Relaxed structures: CoNiSi4

One point defect at a time was put into CoNiSi4: Co vacancy; Ni vacancy; O interstitial. The perfect cell has 24 atoms. Its lattice was held, and the atoms relaxed.

CoNiSi4 (Fddd), relaxed in PBE (VASP):
{"group": "Fddd", "origin": 2, "cell": {"a": 7.621, "b": 7.621, "c": 10.727}, "sites": [["Co", "8a", 0.125, 0.125, 0.125], ["Ni", "8b", 0.125, 0.125, 0.625], ["Si", "32h", 0.1231, 0.3732, 0.2498]]}

A neutral Co vacancy in CoNiSi4 (Fddd), 24-atom cell, relaxed in PBE (VASP):
{"group": "C222", "cell": {"a": 7.621, "b": 10.727, "c": 7.621}, "sites": [["Co", "2c", 0, 0.5, 0.5], ["Co", "4k", 0.25, 0.25, 0.2382], ["Ni", "2b", 0, 0.5, 0], ["Ni", "2d", 0, 0, 0.5], ["Ni", "4k", 0.25, 0.25, 0.7485], ["Si", "8l", 0.0011, 0.1218, 0.2407], ["Si", "8l", 0.0013, 0.3757, 0.2521], ["Si", "8l", 0.2401, 0.118, 0.9958], ["Si", "8l", 0.2456, 0.3731, 0.4937]]}

A neutral Ni vacancy in CoNiSi4 (Fddd), 24-atom cell, relaxed in PBE (VASP):
{"group": "C222", "cell": {"a": 7.621, "b": 10.727, "c": 7.621}, "sites": [["Co", "2b", 0, 0.5, 0], ["Co", "2d", 0, 0, 0.5], ["Co", "4k", 0.25, 0.25, 0.2401], ["Ni", "2c", 0, 0.5, 0.5], ["Ni", "4k", 0.25, 0.25, 0.7481], ["Si", "8l", 0.001, 0.1214, 0.242], ["Si", "8l", 0.0019, 0.3752, 0.2481], ["Si", "8l", 0.2415, 0.1183, 0.9968], ["Si", "8l", 0.2495, 0.1267, 0.494]]}

A neutral O interstitial in CoNiSi4 (Fddd), 24-atom cell, relaxed in PBE (VASP):
25
Lattice="-2.6944 -2.6944 -5.3634 -2.6944 -2.6944 5.3634 -5.3888 5.3888 0" pbc="T T T"
Si -6.769 1.43 -4.09
Si -4.069 -1.283 -4.044
Co -5.412 -2.586 -2.698
Co -5.439 2.702 -2.683
O -6.955 0.049 -1.501
Si -4.071 -3.917 -1.39
Si -1.352 -1.274 -1.363
Si -4 -1.32 -1.321
Si -4.015 1.401 -1.309
Si -6.531 -1.527 -1.135
Si -6.557 1.63 -1.137
Ni -5.4 -5.295 -0.058
Co -2.688 -2.659 0.005
Co -8.074 -2.624 -0.033
Ni -5.214 0.005 0.166
Si -4.038 -4.013 1.32
Si -1.4 -1.217 1.289
Si -3.998 1.474 1.347
Si -3.955 -1.369 1.408
Si -6.757 -1.301 1.379
Si -6.779 1.328 1.359
Ni -5.581 2.783 2.508
Ni -5.405 -2.664 2.674
Si -4.054 -1.306 3.986
Si -6.775 1.364 3.981
